Relaxed structures: Ga5P4Sb

In Ga5P4Sb, one Ga atom in 15 (site 3 of 5) was replaced by Cd, Sn or Pb. All runs used one cell of 30 atoms, in which the atoms and the lattice relaxed.

Ga5P4Sb (Cm), relaxed in r2SCAN+rVV10:
{"group": "Cm", "cell": {"a": 13.042, "b": 3.935, "c": 9.642, "beta": 119.48}, "sites": [["Ga", "2a", 0.1154, 0.5, 0.427], ["Ga", "2a", 0.2034, 0, 0.8054], ["Ga", "2a", 0.2833, 0.5, 0.1963], ["Ga", "2a", 0.4031, 0, 0.5957], ["Ga", "2a", 0.4954, 0.5, 0.9767], ["P", "2a", 0.1051, 0.5, 0.6632], ["P", "2a", 0.1949, 0, 0.0456], ["P", "2a", 0.3043, 0.5, 0.4541], ["P", "2a", 0.3963, 0, 0.8368], ["Sb", "2a", 0.4988, 0.5, 0.2491]]}

Cd substituting for Ga (site 3 of 5) in Ga5P4Sb (Cm), 1 in 15, relaxed in r2SCAN:
30
Lattice="6.6109 -5.828 0.011 6.6109 5.828 0.011 -4.7939 0 8.535" pbc="T T T"
Ga 6.565 -1.956 0.246
Ga -0.079 0 0.224
Ga 6.565 1.956 0.246
P 7.199 -3.902 1.444
P 7.242 0 1.41
P 7.199 3.902 1.444
Ga 2.998 -1.931 1.622
Ga 2.998 1.931 1.622
Ga 9.606 0 1.679
P 3.725 0 2.752
P 3.587 -3.86 2.881
P 3.587 3.86 2.881
Ga 5.999 0 3.425
Ga 5.91 -3.889 3.464
Ga 5.91 3.889 3.464
P 6.585 -1.946 4.68
P -0.201 0 4.677
Cd 2.268 0 4.741
P 6.585 1.946 4.68
Ga 2.322 -3.839 4.875
Ga 2.322 3.839 4.875
Sb 3.081 -1.949 6.523
Sb -3.613 0 6.452
Sb 3.081 1.949 6.523
Ga 5.658 -1.947 6.875
Ga -1.024 0 6.874
Ga 5.658 1.947 6.875
P -0.508 -1.947 8.146
P -0.508 1.947 8.146
P 6.077 0 8.184

Cd substituting for Ga (site 3 of 5) in Ga5P4Sb (Cm), 1 in 15, relaxed in PBEsol:
30
Lattice="6.5894 -5.8055 0.0125 6.5894 5.8055 0.0125 -4.7763 0 8.5112" pbc="T T T"
Ga -0.08 0 0.225
Ga 6.541 -1.948 0.25
Ga 6.541 1.948 0.25
P 7.176 -3.887 1.445
P 7.219 0 1.412
P 7.176 3.887 1.445
Ga 2.984 -1.925 1.616
Ga 2.984 1.925 1.616
Ga 9.575 0 1.675
P 3.712 0 2.746
P 3.578 -3.845 2.871
P 3.578 3.845 2.871
Ga 5.98 0 3.421
Ga 5.891 -3.873 3.458
Ga 5.891 3.873 3.458
P 6.565 -1.939 4.669
P -0.191 0 4.667
Cd 2.262 0 4.72
P 6.565 1.939 4.669
Ga 2.318 -3.82 4.86
Ga 2.318 3.82 4.86
Sb -3.6 0 6.434
Sb 3.071 -1.928 6.505
Sb 3.071 1.928 6.505
Ga 5.644 -1.938 6.856
Ga -1.017 0 6.857
Ga 5.644 1.938 6.856
P -0.507 -1.94 8.125
P -0.507 1.94 8.125
P 6.058 0 8.164

Cd substituting for Ga (site 3 of 5) in Ga5P4Sb (Cm), 1 in 15, relaxed in r2SCAN+rVV10:
30
Lattice="6.5895 -5.8065 0.0111 6.5895 5.8065 0.0111 -4.7781 0 8.5085" pbc="T T T"
Ga 6.544 -1.948 0.247
Ga -0.079 0 0.224
Ga 6.544 1.948 0.247
P 7.176 -3.888 1.442
P 7.22 0 1.408
P 7.176 3.888 1.442
Ga 2.986 -1.925 1.615
Ga 2.986 1.925 1.615
Ga 9.576 0 1.673
P 3.715 0 2.74
P 3.576 -3.845 2.871
P 3.576 3.845 2.871
Ga 5.98 0 3.417
Ga 5.89 -3.874 3.455
Ga 5.89 3.874 3.455
P 6.564 -1.939 4.667
P -0.203 0 4.664
Cd 2.259 0 4.721
P 6.564 1.939 4.667
Ga 2.316 -3.823 4.859
Ga 2.316 3.823 4.859
Sb -3.602 0 6.433
Sb 3.071 -1.937 6.503
Sb 3.071 1.937 6.503
Ga 5.642 -1.938 6.853
Ga -1.02 0 6.855
Ga 5.642 1.938 6.853
P -0.507 -1.941 8.121
P -0.507 1.941 8.121
P 6.058 0 8.16

Sn substituting for Ga (site 3 of 5) in Ga5P4Sb (Cm), 1 in 15, relaxed in r2SCAN:
30
Lattice="6.5987 -5.9697 -0.0336 6.5987 5.9697 -0.0336 -4.8423 0 8.4628" pbc="T T T"
Ga 6.535 -1.989 0.214
Ga -0.064 0 0.208
Ga 6.535 1.989 0.214
P 7.201 0 1.339
P 7.167 -3.99 1.356
P 7.167 3.99 1.356
Ga 2.964 -2.019 1.586
Ga 9.584 0 1.579
Ga 2.964 2.019 1.586
P 3.666 0 2.684
P 3.566 -3.976 2.813
P 3.566 3.976 2.813
Ga 5.887 -3.958 3.368
Ga 5.966 0 3.366
Ga 5.887 3.958 3.368
P 6.538 -1.991 4.565
P -0.222 0 4.61
P 6.538 1.991 4.565
Ga 2.291 -4 4.797
Sn 2.304 0 4.828
Ga 2.291 4 4.797
Sb 9.552 0 6.296
Sb 3.024 -2.115 6.41
Sb 3.024 2.115 6.41
Ga 5.622 -1.984 6.755
Ga -1.067 0 6.828
Ga 5.622 1.984 6.755
P -0.579 -1.994 8.049
P 6.01 0 8.021
P -0.579 1.994 8.049

Sn substituting for Ga (site 3 of 5) in Ga5P4Sb (Cm), 1 in 15, relaxed in PBEsol:
30
Lattice="6.5763 -5.9521 -0.0314 6.5763 5.9521 -0.0314 -4.8232 0 8.4354" pbc="T T T"
Ga 6.51 -1.981 0.222
Ga -0.064 0 0.21
Ga 6.51 1.981 0.222
P 7.177 0 1.343
P 7.142 -3.979 1.356
P 7.142 3.979 1.356
Ga 2.95 -2.014 1.581
Ga 9.55 0 1.575
Ga 2.95 2.014 1.581
P 3.651 0 2.674
P 3.559 -3.965 2.798
P 3.559 3.965 2.798
Ga 5.869 -3.947 3.362
Ga 5.941 0 3.363
Ga 5.869 3.947 3.362
P 6.514 -1.986 4.552
P -0.216 0 4.596
P 6.514 1.986 4.552
Ga 2.283 -3.99 4.772
Sn 2.304 0 4.82
Ga 2.283 3.99 4.772
Sb 9.522 0 6.278
Sb 3.018 -2.12 6.397
Sb 3.018 2.12 6.397
Ga 5.611 -1.978 6.736
Ga 5.611 1.978 6.736
Ga -1.057 0 6.807
P -0.577 -1.987 8.024
P 5.99 0 7.997
P -0.577 1.987 8.024

Sn substituting for Ga (site 3 of 5) in Ga5P4Sb (Cm), 1 in 15, relaxed in r2SCAN+rVV10:
30
Lattice="6.5739 -5.9503 -0.0325 6.5739 5.9503 -0.0325 -4.8229 0 8.4268" pbc="T T T"
Ga 6.51 -1.982 0.218
Ga -0.064 0 0.209
Ga 6.51 1.982 0.218
P 7.175 0 1.337
P 7.14 -3.979 1.353
P 7.14 3.979 1.353
Ga 2.951 -2.013 1.579
Ga 9.547 0 1.573
Ga 2.951 2.013 1.579
P 3.653 0 2.672
P 3.554 -3.963 2.798
P 3.554 3.963 2.798
Ga 5.864 -3.945 3.357
Ga 5.943 0 3.357
Ga 5.864 3.945 3.357
P 6.513 -1.985 4.546
P 6.513 1.985 4.546
P -0.221 0 4.591
Ga 2.284 -3.987 4.774
Sn 2.296 0 4.808
Ga 2.284 3.987 4.774
Sb 9.517 0 6.271
Sb 3.015 -2.109 6.386
Sb 3.015 2.109 6.386
Ga 5.605 -1.977 6.728
Ga 5.605 1.977 6.728
Ga -1.062 0 6.8
P -0.576 -1.987 8.014
P 5.987 0 7.987
P -0.576 1.987 8.014

Pb substituting for Ga (site 3 of 5) in Ga5P4Sb (Cm), 1 in 15, relaxed in r2SCAN:
30
Lattice="6.6263 -5.9421 -0.0288 6.6263 5.9421 -0.0288 -4.8563 0 8.518" pbc="T T T"
Ga 6.577 -1.992 0.225
Ga -0.081 0 0.219
Ga 6.577 1.992 0.225
P 7.27 0 1.344
P 7.2 -3.986 1.399
P 7.2 3.986 1.399
Ga 2.991 -2.003 1.58
Ga 9.636 0 1.606
Ga 2.991 2.003 1.58
P 3.806 0 2.565
P 3.567 -3.942 2.845
P 3.567 3.942 2.845
Ga 5.888 -3.941 3.407
Ga 6.04 0 3.368
Ga 5.888 3.941 3.407
P 6.582 -1.98 4.606
P 6.582 1.98 4.606
P -0.395 0 4.659
Pb 2.273 0 4.765
Ga 2.317 -3.963 4.863
Ga 2.317 3.963 4.863
Sb 9.57 0 6.372
Sb 3.057 -2.103 6.494
Sb 3.057 2.103 6.494
Ga 5.646 -1.973 6.796
Ga 5.646 1.973 6.796
Ga -1.103 0 6.895
P -0.558 -1.998 8.099
P 6.039 0 8.093
P -0.558 1.998 8.099

Pb substituting for Ga (site 3 of 5) in Ga5P4Sb (Cm), 1 in 15, relaxed in PBEsol:
30
Lattice="6.5952 -5.9288 -0.0243 6.5952 5.9288 -0.0243 -4.8278 0 8.4958" pbc="T T T"
Ga 6.539 -1.985 0.237
Ga -0.078 0 0.217
Ga 6.539 1.985 0.237
P 7.231 0 1.349
P 7.163 -3.976 1.4
P 7.163 3.976 1.4
Ga 2.968 -2.005 1.577
Ga 9.591 0 1.607
Ga 2.968 2.005 1.577
P 3.774 0 2.559
P 3.556 -3.936 2.835
P 3.556 3.936 2.835
Ga 5.868 -3.933 3.406
Ga 6.004 0 3.367
Ga 5.868 3.933 3.406
P 6.55 -1.974 4.598
P -0.362 0 4.648
P 6.55 1.974 4.598
Ga 2.307 -3.959 4.841
Pb 2.289 0 4.774
Ga 2.307 3.959 4.841
Sb 9.537 0 6.359
Sb 3.045 -2.118 6.489
Sb 3.045 2.118 6.489
Ga 5.63 -1.968 6.785
Ga 5.63 1.968 6.785
Ga -1.078 0 6.88
P -0.556 -1.993 8.082
P 6.013 0 8.076
P -0.556 1.993 8.082

Pb substituting for Ga (site 3 of 5) in Ga5P4Sb (Cm), 1 in 15, relaxed in r2SCAN+rVV10:
30
Lattice="6.6046 -5.9203 -0.0305 6.6046 5.9203 -0.0305 -4.8427 0 8.4876" pbc="T T T"
Ga 6.556 -1.983 0.224
Ga -0.082 0 0.221
Ga 6.556 1.983 0.224
P 7.246 0 1.341
P 7.177 -3.971 1.394
P 7.177 3.971 1.394
Ga 2.978 -1.997 1.571
Ga 9.605 0 1.597
Ga 2.978 1.997 1.571
P 3.797 0 2.548
P 3.554 -3.927 2.832
P 3.554 3.927 2.832
Ga 5.867 -3.925 3.394
Ga 6.02 0 3.358
Ga 5.867 3.925 3.394
P 6.561 -1.973 4.588
P -0.403 0 4.644
P 6.561 1.973 4.588
Pb 2.259 0 4.735
Ga 2.31 -3.948 4.844
Ga 2.31 3.948 4.844
Sb 9.538 0 6.35
Sb 3.045 -2.09 6.468
Sb 3.045 2.09 6.468
Ga 5.626 -1.964 6.768
Ga 5.626 1.964 6.768
Ga -1.099 0 6.874
P -0.558 -1.992 8.069
P 6.016 0 8.061
P -0.558 1.992 8.069
